Relaxed structures: InAl4P3Sb2

In InAl4P3Sb2, one P atom in 9 (site 3 of 3) was replaced by C or As. All runs used one cell of 30 atoms, in which the atoms and the lattice relaxed.

InAl4P3Sb2 (Cm), relaxed in N12 (VASP):
{"group": "Cm", "cell": {"a": 13.397, "b": 4.081, "c": 9.981, "beta": 119.21}, "sites": [["Al", "2a", 0.0999, 0.5, 0.4272], ["Al", "2a", 0.203, 0, 0.7942], ["Al", "2a", 0.4213, 0, 0.6313], ["Al", "2a", 0.4943, 0.5, 0.976], ["In", "2a", 0.279, 0.5, 0.1724], ["P", "2a", 0.1097, 0.5, 0.6679], ["P", "2a", 0.1802, 0, 0.013], ["P", "2a", 0.3989, 0, 0.8525], ["Sb", "2a", 0.0065, 0, 0.2477], ["Sb", "2a", 0.3072, 0.5, 0.4677]]}

C substituting for P (site 3 of 3) in InAl4P3Sb2 (Cm), 1 in 9, relaxed in r2SCAN (VASP):
30
Lattice="6.7175 6.012 0.0193 -6.7175 6.012 -0.0193 -4.8607 0 8.7968" pbc="T T T"
P -4.373 6.026 0.037
P 2.344 3.994 0.057
P 2.394 8.016 0.11
In -3.763 4.043 1.492
In 2.954 5.977 1.511
In -3.9 8.016 1.518
Sb -1.183 8.016 2.138
Sb -1.094 3.932 2.238
Sb -7.811 6.088 2.219
Al -0.711 6.028 3.792
Al -0.711 10.004 3.792
Al -0.892 2.004 4.129
Sb -4.826 3.935 4.086
Sb 1.892 6.085 4.105
Sb -4.968 8.016 4.098
Al -3.746 2.004 5.628
Al -4.117 6.006 5.575
Al -4.117 10.026 5.575
C -1.771 2.004 5.899
P -1.767 5.941 5.884
P -1.767 10.091 5.884
Al -7.942 6.313 6.838
Al -1.224 3.707 6.857
Al -1.097 8.016 6.969
P -5.437 2.004 7.406
P -5.567 6.033 7.466
P -5.567 9.999 7.466
Al -4.853 4.005 8.595
Al 1.865 6.015 8.614
Al -4.799 8.016 8.571

C substituting for P (site 3 of 3) in InAl4P3Sb2 (Cm), 1 in 9, relaxed in PBEsol (VASP):
30
Lattice="6.7046 5.9923 0.0168 -6.7046 5.9923 -0.0168 -4.8545 0 8.7754" pbc="T T T"
P -4.361 5.999 0.037
P 2.344 3.988 0.054
P 2.398 7.99 0.112
In -3.749 4.03 1.492
In 2.956 5.957 1.509
In -3.906 7.99 1.508
Sb -1.195 7.99 2.121
Sb -1.084 3.912 2.234
Sb -7.788 6.075 2.217
Al -0.723 6.013 3.784
Al -0.723 9.966 3.784
Al -0.9 1.997 4.121
Sb -4.82 3.911 4.071
Sb 1.884 6.076 4.088
Sb -4.963 7.99 4.082
Al -3.737 1.997 5.623
Al -4.111 5.982 5.562
Al -4.111 9.998 5.562
C -1.768 1.997 5.892
P -1.765 5.915 5.883
P -1.765 10.064 5.883
Al -1.218 3.693 6.838
Al -7.922 6.294 6.821
Al -1.094 7.99 6.947
P -5.429 1.997 7.382
P -5.567 6.011 7.449
P -5.567 9.968 7.449
Al -4.787 7.99 8.546
Al -4.847 3.993 8.572
Al 1.858 5.994 8.588

C substituting for P (site 3 of 3) in InAl4P3Sb2 (Cm), 1 in 9, relaxed in N12 (VASP):
30
Lattice="6.644 5.9341 0.0142 -6.644 5.9341 -0.0142 -4.8138 0 8.6983" pbc="T T T"
P 2.319 3.948 0.043
P -4.325 5.942 0.029
P 2.368 7.912 0.095
In -3.717 3.988 1.473
In 2.927 5.902 1.487
In -3.863 7.912 1.492
Sb -1.162 7.912 2.106
Sb -1.061 3.875 2.213
Sb -7.705 6.015 2.199
Al -0.715 5.952 3.754
Al -0.715 9.873 3.754
Sb -4.782 3.878 4.049
Al -0.897 1.978 4.09
Sb 1.862 6.013 4.063
Sb -4.927 7.912 4.058
Al -4.075 5.926 5.529
Al -4.075 9.899 5.529
Al -3.706 1.978 5.59
C -1.755 1.978 5.845
P -1.752 5.861 5.825
P -1.752 9.963 5.825
Al -1.214 3.666 6.775
Al -7.858 6.224 6.76
Al -1.094 7.912 6.88
P -5.392 1.978 7.321
P -5.523 5.952 7.386
P -5.523 9.873 7.386
Al -4.801 3.954 8.485
Al 1.843 5.936 8.499
Al -4.748 7.912 8.461

As substituting for P (site 3 of 3) in InAl4P3Sb2 (Cm), 1 in 9, relaxed in r2SCAN (VASP):
30
Lattice="6.7899 6.2088 0.0046 -6.7899 6.2088 -0.0046 -4.9323 0 8.8357" pbc="T T T"
P 2.392 4.147 0.14
P -4.398 6.201 0.136
P 2.378 8.278 0.129
In -3.861 4.13 1.539
In 2.929 6.218 1.543
In -3.83 8.278 1.523
Sb -1.154 4.148 2.171
Sb -7.944 6.2 2.167
Sb -1.135 8.278 2.195
Al -0.711 2.07 3.705
Al -0.753 6.201 3.764
Al -0.753 10.355 3.764
Sb -4.938 4.15 4.125
Sb 1.852 6.198 4.13
Sb -4.903 8.278 4.114
Al -4.255 2.07 5.56
Al -4.186 6.211 5.563
Al -4.186 10.346 5.563
As -1.807 2.07 5.892
P -1.807 6.223 5.894
P -1.807 10.334 5.894
Al -7.933 6.159 7.047
Al -1.167 8.278 7.032
Al -1.143 4.189 7.051
P -5.585 2.07 7.545
P -5.557 6.203 7.531
P -5.557 10.353 7.531
Al -4.881 4.142 8.635
Al 1.909 6.206 8.639
Al -4.895 8.278 8.639

As substituting for P (site 3 of 3) in InAl4P3Sb2 (Cm), 1 in 9, relaxed in PBEsol (VASP):
30
Lattice="6.7766 6.2005 0.0014 -6.7766 6.2005 -0.0014 -4.9267 0 8.8107" pbc="T T T"
P 2.393 4.14 0.143
P -4.384 6.194 0.142
P 2.376 8.267 0.13
In -3.857 4.124 1.531
In 2.919 6.21 1.533
In -3.821 8.267 1.517
Sb -1.156 4.143 2.16
Sb -7.933 6.191 2.159
Sb -1.133 8.267 2.188
Al -0.718 2.067 3.693
Al -0.762 6.191 3.755
Al -0.762 10.343 3.755
Sb -4.932 4.145 4.108
Sb 1.845 6.189 4.109
Sb -4.894 8.267 4.096
Al -4.253 2.067 5.545
Al -4.178 6.203 5.548
Al -4.178 10.331 5.548
As -1.807 2.067 5.884
P -1.806 6.215 5.887
P -1.806 10.319 5.887
Al -1.138 4.186 7.031
Al -7.915 6.148 7.029
Al -1.163 8.267 7.01
P -5.579 2.067 7.53
P -5.548 6.195 7.513
P -5.548 10.339 7.513
Al -4.873 4.136 8.606
Al 1.904 6.198 8.608
Al -4.889 8.267 8.611

As substituting for P (site 3 of 3) in InAl4P3Sb2 (Cm), 1 in 9, relaxed in N12 (VASP):
30
Lattice="6.7177 6.1382 0.0002 -6.7177 6.1382 -0.0002 -4.8855 0 8.7365" pbc="T T T"
P 2.366 4.099 0.129
P -4.352 6.131 0.129
P 2.35 8.184 0.117
In -3.821 4.082 1.516
In 2.897 6.148 1.516
In -3.786 8.184 1.5
Sb -1.13 4.102 2.142
Sb -7.848 6.129 2.142
Sb -1.109 8.184 2.17
Al -0.708 2.046 3.665
Al -0.754 6.129 3.729
Al -0.754 10.24 3.729
Sb -4.893 4.104 4.087
Sb 1.824 6.126 4.087
Sb -4.855 8.184 4.075
Al -4.22 2.046 5.51
Al -4.142 6.141 5.514
Al -4.142 10.228 5.514
As -1.794 2.046 5.829
P -1.792 6.153 5.833
P -1.792 10.215 5.833
Al -1.161 8.184 6.947
Al -1.134 4.147 6.969
Al -7.852 6.084 6.969
P -5.54 2.046 7.467
P -5.507 6.133 7.451
P -5.507 10.236 7.451
Al -4.831 4.095 8.524
Al 1.887 6.136 8.524
Al -4.846 8.184 8.53
